Relaxed structures: Al6P5As

One point defect at a time was put into Al6P5As: Al vacancy (site 5 of 6); P vacancy (site 2 of 5). The perfect cell has 36 atoms. Its lattice was held, and the atoms relaxed.

A neutral Al vacancy (site 5 of 6) in Al6P5As (P3m1), 36-atom cell, spin-polarized, relaxed in PBEsol (VASP):
{"group": "P31m", "cell": {"a": 6.743, "c": 19.067}, "sites": [["Al", "1a", 0, 0, 0.1641], ["Al", "2b", "1/3", "2/3", 0.1639], ["Al", "2b", "1/3", "2/3", 0.6693], ["Al", "3c", 0, 0.3274, 0.509], ["Al", "3c", 0, 0.3339, 0.9974], ["Al", "3c", 0, 0.6662, 0.3304], ["Al", "3c", 0, 0.6698, 0.8299], ["As", "3c", 0, 0.3316, 0.3783], ["P", "1a", 0, 0, 0.0392], ["P", "1a", 0, 0, 0.554], ["P", "2b", "1/3", "2/3", 0.0393], ["P", "2b", "1/3", "2/3", 0.5449], ["P", "3c", 0, 0.3344, 0.8728], ["P", "3c", 0, 0.6663, 0.2056], ["P", "3c", 0, 0.6788, 0.706]]}

A neutral P vacancy (site 2 of 5) in Al6P5As (P3m1), 36-atom cell, spin-polarized, relaxed in PBEsol (VASP):
{"group": "P31m", "cell": {"a": 6.743, "c": 19.067}, "sites": [["Al", "1a", 0, 0, 0.3012], ["Al", "1a", 0, 0, 0.8359], ["Al", "2b", "1/3", "2/3", 0.3299], ["Al", "2b", "1/3", "2/3", 0.8354], ["Al", "3c", 0, 0.3173, 0.1722], ["Al", "3c", 0, 0.3341, 0.6674], ["Al", "3c", 0, 0.6649, 0.0039], ["Al", "3c", 0, 0.6727, 0.4992], ["As", "3c", 0, 0.6827, 0.3689], ["P", "1a", 0, 0, 0.7098], ["P", "2b", "1/3", "2/3", 0.2065], ["P", "2b", "1/3", "2/3", 0.7101], ["P", "3c", 0, 0.3282, 0.0465], ["P", "3c", 0, 0.337, 0.5417], ["P", "3c", 0, 0.6656, 0.8782]]}
